Relaxed structures: CoNiGeSi

Films of CoNiGeSi with (001) faces were cut to different thicknesses. Each has the bulk's composition, and bare surfaces. Indices refer to the conventional cell of the ordered crystal (P21). The in-plane lattice was held at the bulk's, and all atoms relaxed.

The (001) surface of CoNiGeSi (P21), 4.5 Å film, relaxed in PBEsol (GPAW):
8
Lattice="4.5331 0 0 0 4.5121 0 0 0 16.6938" pbc="T T F"
Ge 1.839 1.676 6.8
Ni 2.736 3.947 7.049
Si 0.432 3.959 7.51
Co 4.059 1.713 7.668
Co 1.793 2.673 9.026
Si 2.698 0.427 9.184
Ni 0.47 0.439 9.645
Ge 4.105 2.711 9.894

The (001) surface of CoNiGeSi (P21), 9.0 Å film, relaxed in PBEsol (GPAW):
16
Lattice="4.5331 0 0 0 4.5121 0 0 0 21.2113" pbc="T T F"
Ge 1.685 0.947 6.398
Co 3.953 1.489 6.844
Si 0.679 3.01 7.826
Ni 2.87 3.8 7.915
Ni 0.656 0.569 8.844
Si 2.929 1.503 8.775
Co 1.565 2.808 10.099
Ge 3.795 3.69 10.17
Ge 1.529 0.634 11.041
Co 3.832 1.516 11.112
Si 0.663 2.82 12.436
Ni 2.923 3.755 12.368
Ni 0.604 0.524 13.296
Si 2.945 1.314 13.385
Co 1.686 2.835 14.368
Ge 3.952 3.376 14.813

The (001) surface of CoNiGeSi (P21), 13.6 Å film, relaxed in PBEsol (GPAW):
24
Lattice="4.5331 0 0 0 4.5121 0 0 0 25.7288" pbc="T T F"
Ge 1.694 1.428 6.373
Co 3.953 1.529 6.841
Si 0.276 3.694 7.098
Ni 2.634 3.815 7.876
Si 2.923 1.527 8.768
Ni 0.666 0.617 8.879
Ge 3.909 3.629 10.074
Co 1.684 2.819 10.222
Ge 1.643 0.607 11.018
Co 3.963 1.522 11.166
Si 0.825 2.827 12.443
Ni 3.027 3.75 12.399
Ni 0.761 0.511 13.33
Si 3.091 1.434 13.286
Co 1.697 2.739 14.563
Ge 3.91 3.654 14.711
Co 3.95 1.441 15.506
Ge 1.643 0.632 15.655
Ni 2.932 3.644 16.85
Si 0.656 2.733 16.96
Ni 0.368 0.445 17.853
Si 2.543 0.567 18.631
Co 1.687 2.732 18.888
Ge 3.96 2.833 19.356
